Relaxed structures: Zr2Br3Cl3

In Zr2Br3Cl3, one Br atom in 9 was replaced by S, Se or Te. All runs used one cell of 24 atoms, in which the atoms and the lattice relaxed.

Zr2Br3Cl3 (P-62m), relaxed in rVV10:
{"group": "P-62m", "cell": {"a": 6.574, "c": 6.162}, "sites": [["Br", "3g", 0, 0.6612, 0.5], ["Cl", "3f", 0, 0.3163, 0], ["Zr", "2e", 0, 0, 0.2471]]}

Zr2Br3Cl3 (P-62m), relaxed in HSE06+D3(BJ) (doubtful: the cells may differ in a second way, such as a distortion that only some of them made, so their differences needn't come from the stated change):
{"group": "P-62m", "cell": {"a": 6.476, "c": 6.132}, "sites": [["Br", "3g", 0, 0.3317, 0.5], ["Cl", "3f", 0, 0.682, 0], ["Zr", "2e", 0, 0, 0.2349]]}

S substituting for Br in Zr2Br3Cl3 (P-62m), 1 in 9, relaxed in r2SCAN+D3(BJ):
24
Lattice="6.5857 0 6.1474 -3.2774 5.7245 6.1315 -3.2774 -5.7245 6.1315" pbc="T T T"
Zr 0.127 0 1.485
Zr 0.027 0 4.599
Br -1.077 -1.909 6.144
Br -1.077 1.909 6.144
Br 2.208 0 6.167
Zr -0.002 0 7.673
Cl -2.237 -3.942 9.231
Cl 1.017 -1.765 9.208
Cl -2.044 0 9.199
Cl 1.017 1.765 9.208
Cl -2.237 3.942 9.231
Cl 4.601 0 9.257
Zr -0.01 0 10.737
Br 2.204 0 12.243
Br 2.165 -3.869 12.284
Br -1.095 -1.897 12.267
S -4.51 0 12.252
Br -1.095 1.897 12.267
Br 2.165 3.869 12.284
Zr 0.02 0 13.814
Cl 1.043 -1.785 15.304
Cl -1.978 0 15.316
Cl 1.043 1.785 15.304
Zr 0.141 0 16.922

S substituting for Br in Zr2Br3Cl3 (P-62m), 1 in 9, relaxed in rVV10:
24
Lattice="6.5302 0 6.2117 -3.2551 5.6765 6.2013 -3.2551 -5.6765 6.2013" pbc="T T T"
Zr 0.137 0 1.502
Zr 0.022 0 4.645
Br -1.093 -1.928 6.211
Br 2.222 0 6.237
Br -1.093 1.928 6.211
Zr -0.01 0 7.761
Cl -2.204 -3.874 9.335
Cl 1.021 -1.784 9.31
Cl -2.073 0 9.3
Cl 1.021 1.784 9.31
Cl -2.204 3.874 9.335
Cl 4.524 0 9.351
Zr -0.019 0 10.853
Br 2.125 -3.802 12.417
Br -1.12 -1.911 12.404
S -4.439 0 12.393
Br 2.215 0 12.379
Br -1.12 1.911 12.404
Br 2.125 3.802 12.417
Zr 0.01 0 13.973
Cl 1.045 -1.806 15.475
Cl -2.007 0 15.489
Cl 1.045 1.806 15.475
Zr 0.141 0 17.108

S substituting for Br in Zr2Br3Cl3 (P-62m), 1 in 9, relaxed in HSE06+D3(BJ):
24
Lattice="6.4437 0 6.0958 -3.2169 5.6025 6.0908 -3.2169 -5.6025 6.0908" pbc="T T T"
Zr 0.127 0 1.48
Zr 0.022 0 4.562
Br -1.076 -1.893 6.095
Br 2.179 0 6.125
Br -1.076 1.893 6.095
Zr -0.014 0 7.62
Cl 1 -1.754 9.142
Cl -2.043 0 9.131
Cl 1 1.754 9.142
Cl -2.185 -3.829 9.167
Cl 4.468 0 9.171
Cl -2.185 3.829 9.167
Zr -0.023 0 10.657
Br 2.095 -3.763 12.19
Br -1.105 -1.876 12.182
S -4.401 0 12.175
Br 2.17 0 12.156
Br -1.105 1.876 12.182
Br 2.095 3.763 12.19
Zr 0.006 0 13.717
Cl 1.022 -1.776 15.197
Cl -1.981 0 15.213
Cl 1.022 1.776 15.197
Zr 0.123 0 16.794

Se substituting for Br in Zr2Br3Cl3 (P-62m), 1 in 9, relaxed in r2SCAN+D3(BJ):
24
Lattice="6.6282 0 6.1497 -3.3066 5.7248 6.142 -3.3066 -5.7248 6.142" pbc="T T T"
Zr 0.103 0 1.502
Zr 0.004 0 4.61
Br -1.097 -1.904 6.165
Br 2.198 0 6.164
Br -1.097 1.904 6.165
Zr -0.002 0 7.687
Cl 1.023 -1.766 9.216
Cl -2.041 0 9.215
Cl 1.023 1.766 9.216
Cl -2.301 -3.936 9.259
Cl 4.618 0 9.268
Cl -2.301 3.936 9.259
Zr -0.003 0 10.745
Br 2.165 -3.876 12.292
Br -1.088 -1.902 12.271
Se -4.442 0 12.283
Br 2.203 0 12.264
Br -1.088 1.902 12.271
Br 2.165 3.876 12.292
Zr 0.008 0 13.825
Cl 1.017 -1.787 15.316
Cl -1.997 0 15.322
Cl 1.017 1.787 15.316
Zr 0.115 0 16.931

Se substituting for Br in Zr2Br3Cl3 (P-62m), 1 in 9, relaxed in rVV10:
24
Lattice="6.5829 0 6.2174 -3.2844 5.6748 6.2099 -3.2844 -5.6748 6.2099" pbc="T T T"
Zr 0.103 0 1.516
Zr -0.001 0 4.654
Br -1.11 -1.923 6.233
Br 2.217 0 6.226
Br -1.11 1.923 6.233
Zr -0.001 0 7.773
Cl 1.037 -1.784 9.316
Cl -2.058 0 9.319
Cl 1.037 1.784 9.316
Cl -2.274 -3.866 9.359
Cl 4.545 0 9.37
Cl -2.274 3.866 9.359
Zr 0.003 0 10.862
Br 2.129 -3.806 12.427
Br -1.1 -1.917 12.407
Se -4.368 0 12.421
Br 2.228 0 12.404
Br -1.1 1.917 12.407
Br 2.129 3.806 12.427
Zr 0.01 0 13.987
Cl 1.027 -1.808 15.488
Cl -2.021 0 15.491
Cl 1.027 1.808 15.488
Zr 0.117 0 17.119

Se substituting for Br in Zr2Br3Cl3 (P-62m), 1 in 9, relaxed in HSE06+D3(BJ):
24
Lattice="6.4942 0 6.1027 -3.2419 5.6012 6.0974 -3.2419 -5.6012 6.0974" pbc="T T T"
Zr 0.098 0 1.495
Zr 0.001 0 4.57
Br -1.09 -1.888 6.114
Br 2.175 0 6.116
Br -1.09 1.888 6.114
Zr -0.006 0 7.631
Cl 1.014 -1.756 9.147
Cl -2.032 0 9.148
Cl 1.014 1.756 9.147
Cl -2.242 -3.822 9.188
Cl 4.492 0 9.189
Cl -2.242 3.822 9.188
Zr -0.004 0 10.663
Br 2.105 -3.768 12.2
Br -1.082 -1.883 12.185
Se -4.329 0 12.196
Br 2.183 0 12.176
Br -1.082 1.883 12.185
Br 2.105 3.768 12.2
Zr 0.009 0 13.73
Cl 1.012 -1.778 15.208
Cl -1.988 0 15.216
Cl 1.012 1.778 15.208
Zr 0.107 0 16.803

Te substituting for Br in Zr2Br3Cl3 (P-62m), 1 in 9, relaxed in r2SCAN+D3(BJ):
24
Lattice="6.7921 0 6.1746 -3.3739 5.728 6.1518 -3.3739 -5.728 6.1518" pbc="T T T"
Zr 0.04 0 1.523
Zr -0.038 0 4.629
Br 2.199 0 6.134
Br -1.12 -1.891 6.213
Br -1.12 1.891 6.213
Zr 0.033 0 7.709
Cl 1.083 -1.766 9.223
Cl 1.083 1.766 9.223
Cl -2.448 -3.927 9.293
Cl -1.984 0 9.259
Cl 4.725 0 9.321
Cl -2.448 3.927 9.293
Zr 0.073 0 10.764
Br 2.218 -3.89 12.318
Br -1.014 -1.912 12.28
Te -4.388 0 12.326
Br 2.266 0 12.308
Br -1.014 1.912 12.28
Br 2.218 3.89 12.318
Zr 0.05 0 13.851
Cl 1.024 -1.791 15.346
Cl -1.976 0 15.329
Cl 1.024 1.791 15.346
Zr 0.111 0 16.959

Te substituting for Br in Zr2Br3Cl3 (P-62m), 1 in 9, relaxed in rVV10:
24
Lattice="6.7398 0 6.2459 -3.342 5.6747 6.2162 -3.342 -5.6747 6.2162" pbc="T T T"
Zr 0.034 0 1.538
Zr -0.039 0 4.672
Br 2.228 0 6.188
Br -1.129 -1.908 6.283
Br -1.129 1.908 6.283
Zr 0.047 0 7.791
Cl 1.11 -1.784 9.32
Cl 1.11 1.784 9.32
Cl -2.411 -3.851 9.387
Cl -1.988 0 9.362
Cl 4.644 0 9.431
Cl -2.411 3.851 9.387
Zr 0.093 0 10.878
Br -1.014 -1.928 12.412
Br 2.304 0 12.449
Br -1.014 1.928 12.412
Br 2.18 -3.816 12.454
Te -4.303 0 12.455
Br 2.18 3.816 12.454
Zr 0.061 0 14.009
Cl 1.041 -1.812 15.517
Cl -1.993 0 15.491
Cl 1.041 1.812 15.517
Zr 0.117 0 17.146

Te substituting for Br in Zr2Br3Cl3 (P-62m), 1 in 9, relaxed in HSE06+D3(BJ):
24
Lattice="6.6288 0 6.1244 -3.2968 5.5983 6.1061 -3.2968 -5.5983 6.1061" pbc="T T T"
Zr 0.04 0 1.518
Zr -0.035 0 4.59
Br 2.178 0 6.089
Br -1.114 -1.874 6.159
Br -1.114 1.874 6.159
Zr 0.027 0 7.652
Cl -2.366 -3.809 9.22
Cl 1.065 -1.758 9.153
Cl -1.983 0 9.185
Cl 4.576 0 9.237
Cl 1.065 1.758 9.153
Cl -2.366 3.809 9.22
Zr 0.06 0 10.678
Br 2.146 -3.775 12.223
Br -1.013 -1.896 12.191
Te -4.255 0 12.233
Br 2.236 0 12.215
Br -1.013 1.896 12.191
Br 2.146 3.775 12.223
Zr 0.042 0 13.749
Cl 1.014 -1.78 15.232
Cl -1.974 0 15.222
Cl 1.014 1.78 15.232
Zr 0.1 0 16.823
